Relaxed structures: Al3InP2As2

In Al3InP2As2, every In atom was replaced by Ga or Sb. Each began in the structure of Al3InP2As2, and the atoms and the lattice relaxed within its symmetry.

Al3GaP2As2 (Fmm2), relaxed in PBE (Quantum ESPRESSO):
{"group": "Fmm2", "cell": {"a": 7.946, "b": 7.948, "c": 11.246}, "sites": [["Al", "4a", 0, 0, 0.6198], ["Al", "8b", 0.25, 0.25, 0.3796], ["As", "8d", 0.2487, 0, 0.7504], ["Ga", "4a", 0, 0, 0.121], ["P", "8c", 0, 0.2497, 0.4995]]}

Al3GaP2As2 (Fmm2), held on the lattice of Al3InP2As2, relaxed in PBE (Quantum ESPRESSO):
{"group": "Fmm2", "cell": {"a": 8.082, "b": 8.108, "c": 11.434}, "sites": [["Al", "4a", 0, 0, 0.6198], ["Al", "8b", 0.25, 0.25, 0.3795], ["As", "8d", 0.2486, 0, 0.7506], ["Ga", "4a", 0, 0, 0.1211], ["P", "8c", 0, 0.2494, 0.4995]]}
